Crystal record: ScLiGe (P63mc)

ScLiGe was modelled from ScAuGe (P63mc) by replacing Au by Li.

We optimised the atoms and lattice with plane-wave r2SCAN in our DFT code, keeping the symmetry. For comparison we relaxed it with PBEsol (our DFT code).

Computing times, on virtual CPUs of a shared Intel Xeon (Granite Rapids) server
Method | k-points | One run
r2SCAN (our DFT code) | 11×11×6 | 74 s on 1 CPU
r2SCAN (VASP) | 11×11×6 | not given
PBEsol (our DFT code) | 11×11×6 | 52 s on 1 CPU
SCAN (VASP) | 11×11×6 | not given
One run is the wall time to compute the 6-atom cell from scratch, at fixed geometry with those k-points, plus any analysis of its bands, orbitals and charges, which differs between methods.

A machine-learned potential finds that this structure, once disturbed, distorts and gains at least 11 meV per atom. The density of states is a broadened average over interpolated bands, and can be 20% or more from the value at the Fermi level itself.

The crystal is hexagonal (P63mc). Its primitive cell in extended XYZ format, in Å:
6
Lattice="4.2534 0 0 -2.1267 3.6836 0 0 0 6.5416" pbc="T T T"
Sc 0 0 0.009
Sc 0 0 3.28
Ge 0 2.456 1.728
Ge 2.127 1.228 4.999
Li 0 2.456 4.799
Li 2.127 1.228 1.528

Formation energy (eV/atom): r2SCAN gives −0.726, PBEsol gives −0.680
Volume per atom (Å³): r2SCAN gives 17.08, PBEsol gives 16.64
Bulk modulus (GPa): PBEsol gives 73
Density of states at E_F (states/eV per atom): r2SCAN gives 0.19, PBEsol gives 0.25
Shear modulus (GPa): PBEsol gives 62
Debye temperature from elasticity (K): PBEsol gives 496
Highest phonon at Γ (cm⁻¹): PBEsol gives 505

It has no band gap in r2SCAN, and the states at the Fermi level are mainly Sc d.

At 0 K, PBEsol finds no imaginary vibration at the zone centre. The machine-learned potential SevenNet-l3i5 relaxes the crystal into a higher symmetry, or very nearly so.